Relaxed structures: Pt2Pd2GeSi

In Pt2Pd2GeSi, every Pd atom was replaced by Ni or Ru. Each began in the structure of Pt2Pd2GeSi, and the atoms and the lattice relaxed within its symmetry.

Pt2Pd2GeSi (Cm), relaxed in r2SCAN+rVV10:
{"group": "Cm", "cell": {"a": 7.233, "b": 3.946, "c": 13.367, "beta": 96.71}, "sites": [["Ge", "2a", 0.2603, 0.5, 0.2519], ["Ge", "2a", 0.4876, 0.5, 0.9991], ["Pd", "2a", 0.1932, 0, 0.5637], ["Pd", "2a", 0.295, 0, 0.9282], ["Pd", "2a", 0.4276, 0.5, 0.8065], ["Pd", "2a", 0.4529, 0, 0.3206], ["Pt", "2a", 0.0597, 0.5, 0.6866], ["Pt", "2a", 0.0695, 0, 0.19], ["Pt", "2a", 0.1777, 0.5, 0.0598], ["Pt", "2a", 0.3243, 0.5, 0.4449], ["Si", "2a", 0.0087, 0.5, 0.503], ["Si", "2a", 0.2435, 0, 0.7457]]}

Pt2Ni2GeSi (Cm), relaxed in r2SCAN+rVV10:
{"group": "Cm", "cell": {"a": 7.03, "b": 3.887, "c": 12.41, "beta": 92.89}, "sites": [["Ge", "2a", 0.0388, 0, 0.9733], ["Ge", "2a", 0.2503, 0.5, 0.2576], ["Ni", "2a", 0.1834, 0, 0.5721], ["Ni", "2a", 0.3573, 0, 0.9282], ["Ni", "2a", 0.3807, 0.5, 0.802], ["Ni", "2a", 0.4349, 0, 0.3176], ["Pt", "2a", 0.0292, 0.5, 0.6947], ["Pt", "2a", 0.0683, 0, 0.1859], ["Pt", "2a", 0.2165, 0.5, 0.0493], ["Pt", "2a", 0.3293, 0.5, 0.453], ["Si", "2a", 0.0072, 0.5, 0.5049], ["Si", "2a", 0.2042, 0, 0.7615]]}

Pt2Ru2GeSi (started in R3m), relaxed in r2SCAN+rVV10:
{"group": "Cm", "cell": {"a": 6.966, "b": 4.019, "c": 13.321, "beta": 100.0}, "sites": [["Ge", "2a", 0.2522, 0.5, 0.2568], ["Ge", "2a", 0.4962, 0.5, 0.9881], ["Pt", "2a", 0.062, 0, 0.1862], ["Pt", "2a", 0.0625, 0.5, 0.6873], ["Pt", "2a", 0.1873, 0.5, 0.0617], ["Pt", "2a", 0.3156, 0.5, 0.447], ["Ru", "2a", 0.1886, 0, 0.5662], ["Ru", "2a", 0.3106, 0, 0.9306], ["Ru", "2a", 0.4334, 0.5, 0.8004], ["Ru", "2a", 0.44, 0, 0.3208], ["Si", "2a", 0.0013, 0.5, 0.504], ["Si", "2a", 0.2503, 0, 0.7509]]}

Pt2Ni2GeSi (Cm), held on the lattice of Pt2Pd2GeSi, relaxed in PBEsol:
{"group": "Cm", "cell": {"a": 7.239, "b": 3.935, "c": 13.346, "beta": 96.6}, "sites": [["Ge", "2a", 0.0008, 0, 0.9836], ["Ge", "2a", 0.2548, 0.5, 0.2583], ["Ni", "2a", 0.1912, 0, 0.5683], ["Ni", "2a", 0.311, 0, 0.9254], ["Ni", "2a", 0.4175, 0.5, 0.803], ["Ni", "2a", 0.4479, 0, 0.3229], ["Pt", "2a", 0.0518, 0.5, 0.6887], ["Pt", "2a", 0.0627, 0, 0.1893], ["Pt", "2a", 0.1921, 0.5, 0.0544], ["Pt", "2a", 0.3239, 0.5, 0.4503], ["Si", "2a", 0.009, 0.5, 0.5053], ["Si", "2a", 0.2373, 0, 0.7505]]}

Pt2Ni2GeSi (Cm), held on the lattice of Pt2Pd2GeSi, relaxed in r2SCAN+rVV10:
{"group": "Cm", "cell": {"a": 7.234, "b": 3.946, "c": 13.367, "beta": 96.7}, "sites": [["Ge", "2a", 0.2552, 0.5, 0.2582], ["Ge", "2a", 0.498, 0.5, 0.9841], ["Ni", "2a", 0.1918, 0, 0.5681], ["Ni", "2a", 0.3077, 0, 0.9244], ["Ni", "2a", 0.4192, 0.5, 0.8033], ["Ni", "2a", 0.4489, 0, 0.3235], ["Pt", "2a", 0.0537, 0.5, 0.6886], ["Pt", "2a", 0.0635, 0, 0.1903], ["Pt", "2a", 0.1892, 0.5, 0.0538], ["Pt", "2a", 0.3244, 0.5, 0.4503], ["Si", "2a", 0.0093, 0.5, 0.5055], ["Si", "2a", 0.2391, 0, 0.75]]}
